Relaxed structures: CdTe

Biaxial strain was applied to CdTe in the (11-20) plane. Positive strain is tensile. The atoms and the rest of the lattice relaxed, so that the only stress is the imposed one.

CdTe (P63mc), -2% biaxial strain in the (11-20) plane, relaxed in PBEsol (VASP):
{"group": "Cmc2_1", "cell": {"a": 4.688, "b": 7.783, "c": 7.369}, "sites": [["Cd", "4a", 0, 0.3369, 0.4986], ["Te", "4a", 0, 0.3237, 0.8773]]}

CdTe (P63mc), -1% biaxial strain in the (11-20) plane, relaxed in PBEsol (VASP):
{"group": "Cmc2_1", "cell": {"a": 4.634, "b": 7.862, "c": 7.445}, "sites": [["Cd", "4a", 0, 0.3343, 0.4997], ["Te", "4a", 0, 0.3295, 0.8762]]}

CdTe (P63mc), +1% biaxial strain in the (11-20) plane, relaxed in PBEsol (VASP):
{"group": "Cmc2_1", "cell": {"a": 4.54, "b": 8.021, "c": 7.595}, "sites": [["Cd", "4a", 0, 0.3327, 0.0017], ["Te", "4a", 0, 0.3366, 0.3742]]}

CdTe (P63mc), +2% biaxial strain in the (11-20) plane, relaxed in PBEsol (VASP):
{"group": "Cmc2_1", "cell": {"a": 4.498, "b": 8.101, "c": 7.67}, "sites": [["Cd", "4a", 0, 0.3327, 0.0025], ["Te", "4a", 0, 0.3391, 0.3733]]}

CdTe (P63mc), +2% biaxial strain in the (11-20) plane, other dimensions held, relaxed in PBEsol (VASP):
{"group": "Cmc2_1", "cell": {"a": 4.585, "b": 8.101, "c": 7.67}, "sites": [["Cd", "4a", 0, 0.3329, 0.0015], ["Te", "4a", 0, 0.3363, 0.3743]]}
